Computed properties of WZrSe2Te2 (P3m1)

WZrSe2Te2 was modelled from WMoSe2Te2 (P3m1; itself made from WTe2 by substitution) by replacing Mo by Zr.

We optimised the atoms and lattice with plane-wave rev-vdW-DF2 in VASP, keeping the symmetry.

Computing times, on virtual CPUs of a shared server
Method | k-points | One run
rev-vdW-DF2 (VASP) | 12×12×3 | 3.7 min on 1 CPU
One run is the wall time to compute the 6-atom cell from scratch, at fixed geometry with those k-points, plus any analysis of its bands, orbitals and charges, which differs between methods.

The density of states is a broadened average over interpolated bands, and can be 20% or more from the value at the Fermi level itself.

The crystal is trigonal (P3m1). Its primitive cell in JSON:
{"lattice_angstrom": [[3.5665, 0.0, 0.0], [-1.7833, 3.0887, 0.0], [0.0, 0.0, 13.6307]], "species": ["Se", "Se", "Zr", "Te", "Te", "W"], "fractional": [[0.6667, 0.3333, 0.1297], [0.3333, 0.6667, 0.6164], [0.6667, 0.3333, 0.7389], [0.3333, 0.6667, 0.8907], [0.6667, 0.3333, 0.3792], [0.3333, 0.6667, 0.2451]]}

Formation energy (eV/atom): rev-vdW-DF2 gives −0.584
Volume per atom (Å³): rev-vdW-DF2 gives 25.03
Density of states at E_F (states/eV per atom): rev-vdW-DF2 gives 0.44

It has no band gap in rev-vdW-DF2, and the states at the Fermi level are mainly Zr d and Te p.